Orthorhombic Y3ScPd8Cu4 from first principles

Y3ScPd8Cu4 was built from ScPd2Cu (I4/mmm) by replacing 75% of the Sc by Y in an ordered pattern.

The geometry is from r2SCAN (VASP, 500 eV cutoff) under symmetry constraints. Values from PBEsol (VASP) and the machine-learned potential SevenNet-l3i5 follow a separate relaxation.

Computing times, on virtual CPUs of a shared Intel Xeon server
Method | k-points | One run
r2SCAN (VASP) | 6×6×6 | 8.7 min on 16 CPUs
PBEsol (VASP) | 6×6×6 | 3.3 min on 12 CPUs
SevenNet-l3i5 | n/a | 1.1 s on 1 CPU
One run is the wall time to compute the 16-atom cell from scratch, at fixed geometry with those k-points, plus any analysis of its bands, orbitals and charges, which differs between methods.

The density of states is a broadened average over interpolated bands, and can be 20% or more from the value at the Fermi level itself.

The crystal is orthorhombic (Immm). Its primitive cell in POSCAR format:
Y3ScPd8Cu4
1.0
4.1624 4.1624 0
0 0 7.6243
6.2454 -2.083 3.8121
Y Sc Cu Pd
3 1 4 8
Direct
0.997 0.997 0.0061
0.25 0.75 0.5
0.503 0.503 0.9939
0.75 0.25 0.5
0.9982 0.4982 0.0036
0.25 0.25 0.5
0.5018 0.0018 0.9964
0.75 0.75 0.5
0.3817 0.3697 0.7446
0.6264 0.1303 0.2554
0.8736 0.8857 0.7446
0.1183 0.6143 0.2554
0.1183 0.1303 0.2554
0.3817 0.8857 0.7446
0.6264 0.6143 0.2554
0.8736 0.3697 0.7446

Property | Method and value
Formation energy (eV/atom) | r2SCAN gives −0.650, PBEsol gives −0.627, SevenNet-l3i5 gives −0.651
Volume per atom (Å³) | r2SCAN gives 16.52, PBEsol gives 16.05, SevenNet-l3i5 gives 17.05
Bulk modulus (GPa) | SevenNet-l3i5 gives 113
Density of states within 0.4 eV of E_F (states/eV per atom) | r2SCAN gives 0.29, PBEsol gives 0.31

It has no band gap in r2SCAN.

At 0 K, SevenNet-l3i5 finds no imaginary vibration in a supercell of 32 atoms. Its r2SCAN energy of mixing from ScPd2Cu and YPd2Cu in the I4/mmm structure is +4 meV/atom.